Orthorhombic MnFe5PtPd from first principles

The starting structure is that of Fe3Pt (Pm-3m), with 1/2 of the Pt replaced by Pd and 1/6 of the Fe replaced by Mn in one ordered arrangement.

How was it computed?
The geometry is from PBEsol (VASP, 500 eV cutoff) under symmetry constraints. Single-point runs followed with r2SCAN (GPAW). Values from GAM (VASP) follow a separate relaxation.

Computing times, on virtual CPUs of a shared Intel Xeon server
Method | k-points | One run
PBEsol (VASP) | 11×6×6 | not given
GAM (VASP) | 11×6×6 | not given
r2SCAN (GPAW) | 11×6×6 | 26 min on 8 CPUs
PBEsol+DMFT (w2dynamics) | 12×6×6 | not given
One run is the wall time to compute the 8-atom cell from scratch, at fixed geometry with those k-points, plus any analysis of its bands, orbitals and charges, which differs between methods. DMFT's k-points and times are for primitive cells, which can have fewer atoms, and one run covers its bands and all the iterations of its loop.

The formation energy's elemental references include antiferromagnetic fcc Mn. GAM is a nonseparable gradient functional of the Minnesota family, made for molecules, including those with transition metals. The density of states is a broadened average over interpolated bands, and can be 20% or more from the value at the Fermi level itself. Bulk MnFe5PtPd was computed with parallel spins. At its relaxed geometry under PBEsol, the lower of two antiparallel starts ends about 35 meV per magnetic atom higher, and no other order was tried.

Where are the atoms?
The crystal is orthorhombic (Amm2). Its primitive cell in extended XYZ format, in Å:
8
Lattice="3.1359 0 0 0 4.0346 3.9874 0 -4.0346 3.9874" pbc="T T T"
Mn 1.568 0 5.988
Fe 1.568 -2.02 3.987
Fe 0 -1.97 1.992
Fe 1.568 2.02 3.987
Fe 1.568 0 1.991
Fe 0 1.97 1.992
Pd 0 0 7.973
Pt 0 0 3.99

What is known of its stability?
In PBEsol it is unstable against its elements.

What does the calculation predict?
Property | Method and value
Formation energy (eV/atom) | PBEsol gives 0.056, GAM gives −0.083
Spin moment per atom (μB) | PBEsol gives 2.19, r2SCAN gives 2.36, GAM gives 2.44
Volume per atom (Å³) | PBEsol gives 12.61, GAM gives 13.84
Density of states at E_F (states/eV per atom) | PBEsol gives 0.84, r2SCAN gives 0.59, GAM gives 0.78

It has no band gap in PBEsol, and the states at the Fermi level are mainly Fe d. The machine-learned potential MACE-MPA-0 has no result, as it relaxes the crystal to another structure. Dynamical mean-field theory (PBEsol+DMFT in w2dynamics; U = 6.6 eV and J = 0.82 eV on Fe d; U = 6 eV and J = 0.76 eV on Mn d; U = 5.1 eV and J = 0.7 eV on Pd d) describes the paramagnet at 600 K. Such results depend on U and J. The paramagnet is a bad metal, in which d electrons of Mn and Fe scatter too strongly to form quasiparticles, so it has no mass enhancement. It has unscreened d moments of up to 3.5 μB.